Crystal record: WGeO4 (Cmmm)

WGeO4 was built from SnGeO4 (Cmmm; itself made from SnO2 by substitution) by replacing Sn by Zr, then replacing Zr by W.

VASP relaxed the cell in PBEsol, with PBE PAW potentials (O, Ge_d, W_sv), a 520 eV cutoff, Gaussian smearing of 0.1 eV. A copy was also relaxed with the machine-learned potential PET-MAD-S 1.6.

Computing times, on virtual CPUs of a shared server
Method | k-points | One run
PBEsol (VASP) | 9×9×13 | 2.3 min on 1 CPU
MS2 (VASP) | 9×9×13 | 3.9 min on 2 CPUs
PET-MAD-S 1.6 | n/a | under 1 s on 1 CPU
One run is the wall time to compute the 6-atom cell from scratch, at fixed geometry with those k-points, plus any analysis of its bands, orbitals and charges, which differs between methods.

The density of states is a broadened average over interpolated bands, and can be 20% or more from the value at the Fermi level itself.

Property | Method and value
Formation energy (eV/atom) | PBEsol gives −1.821
Volume per atom (Å³) | PBEsol gives 10.29, PET-MAD-S 1.6 gives 10.20
Bulk modulus (GPa) | PET-MAD-S 1.6 gives 265
Density of states at E_F (states/eV per atom) | PBEsol gives 0.28
Highest phonon at Γ (cm⁻¹) | PET-MAD-S 1.6 gives 790

It has no band gap in PBEsol, and the states at the Fermi level are mainly W d.

At 0 K, PBEsol in the program GPAW finds no imaginary vibration at the zone centre, though PET-MAD-S 1.6 finds it unstable, with imaginary vibration in a supercell of 48 atoms (down to 395i cm⁻¹).

The crystal is orthorhombic (Cmmm). Its primitive cell in JSON:
{"lattice_angstrom": [[3.3805, -3.2523, 0.0], [3.3805, 3.2523, 0.0], [0.0, 0.0, 2.8076]], "species": ["O", "O", "O", "O", "Ge", "W"], "fractional": [[0.2201, 0.2201, 0.5], [0.7799, 0.7799, 0.5], [0.6973, 0.3027, 0.0], [0.3027, 0.6973, 0.0], [0.5, 0.5, 0.5], [0.0, 0.0, 0.0]]}